Relaxed structures: La2Pd2In

In La2Pd2In, every In atom was replaced by Cd or Tl. Each began in the structure of La2Pd2In, and the atoms and the lattice relaxed within its symmetry.

La2Pd2In (P4/mbm), relaxed in r2SCAN (VASP):
{"group": "P4/mbm", "cell": {"a": 7.931, "c": 3.955}, "sites": [["In", "2b", 0, 0, 0.5], ["La", "4g", 0.1772, 0.6772, 0], ["Pd", "4h", 0.1278, 0.3722, 0.5]]}

La2Pd2Cd (P4/mbm), relaxed in r2SCAN (VASP):
{"group": "P4/mbm", "cell": {"a": 7.903, "c": 3.963}, "sites": [["Cd", "2b", 0, 0, 0.5], ["La", "4g", 0.1762, 0.6762, 0], ["Pd", "4h", 0.1269, 0.3731, 0.5]]}

La2Pd2Tl (P4/mbm), relaxed in PBEsol (VASP):
{"group": "P4/mbm", "cell": {"a": 7.879, "c": 3.878}, "sites": [["La", "4g", 0.1766, 0.6766, 0], ["Pd", "4h", 0.1259, 0.3741, 0.5], ["Tl", "2b", 0, 0, 0.5]]}
